Computed properties of ZrPdAuTl (F-43m)

This crystal was modelled from ZrPdAuIn (F-43m) by replacing In by Tl.

How was it computed?
r2SCAN: meta-GGA DFT (VASP), gave the structure
HSE06: hybrid DFT (VASP), relaxed for itself
PBEsol: plane-wave DFT (GPAW), relaxed for itself

Computing times, on virtual CPUs of a shared Intel Xeon server
Method | k-points | One run
r2SCAN (VASP) | 10×10×10 | not given
PBEsol (GPAW) | 10×10×10 | 81 s on 2 CPUs
TM (VASP) | 10×10×10 | not given
HSE06 (VASP) | 8×8×8 | not given
RPA@r2SCAN (VASP) | n/a | not given
PBEsol+DMFT (w2dynamics) | 16×16×16 | not given
One run is the wall time to compute the 4-atom cell from scratch, at fixed geometry with those k-points, plus any analysis of its bands, orbitals and charges, which differs between methods. HSE06 (VASP) takes its exact exchange from every second k-point along each axis. The RPA's time for a cell covers about twenty starts of its program, on the primitive cell and several k-meshes, which count as one run. DMFT's k-points and times are for primitive cells, which can have fewer atoms, and one run covers its bands and all the iterations of its loop.

A machine-learned potential finds that this structure, once disturbed, distorts and gains at least 29 meV per atom. HSE06 tends to make a metal's bands too wide and its moments too large, so a GGA is often nearer to measurement. The density of states is a broadened average over interpolated bands, and can be 20% or more from the value at the Fermi level itself.

Where are the atoms?
The crystal is cubic (F-43m). Its primitive cell in JSON:
{"lattice_angstrom": [[-4.7596, 0.0, 0.0], [-2.3798, -4.1219, 0.0], [-2.3798, -1.374, 3.8862]], "species": ["Zr", "Pd", "Tl", "Au"], "fractional": [[0.0, 0.0, 0.0], [0.75, 0.75, 0.75], [0.5, 0.5, 0.5], [0.25, 0.25, 0.25]]}

What does the calculation predict?
Property | r2SCAN | HSE06 | PBEsol
Formation energy (eV/atom) | −0.412 | −0.498 | −0.440
Volume per atom (Å³) | 19.06 | 18.94 | 18.55
Bulk modulus (GPa) | 137 | n/a | 146
Density of states at E_F (states/eV per atom) | 0.40 | 0.30 | 0.42
Shear modulus (GPa) | 17 | n/a | 19
Highest phonon at Γ (cm⁻¹) | n/a | n/a | 137

It has no band gap in r2SCAN. It has none in HSE06 either. Dynamical mean-field theory (PBEsol+DMFT in w2dynamics; U = 5.1 eV and J = 0.7 eV on Pd d) describes the paramagnet at 600 K. Such results depend on U and J. The paramagnet is a Fermi liquid. It has a mass enhancement of 1.0 and no large unscreened d moment.

What is known of its stability?
At 0 K, PBEsol finds no imaginary vibration at the zone centre, though the machine-learned potential PET-OMat-S finds almost no stiffness against one strain. The RPA's numerical error is about 5 meV per atom in a crystal with a clear gap and 15 in one without, or at times three times that, so it doesn't resolve smaller differences. In RPA@r2SCAN (VASP), at the r2SCAN geometry, this crystal's formation energy from the elements is −0.418 eV/atom.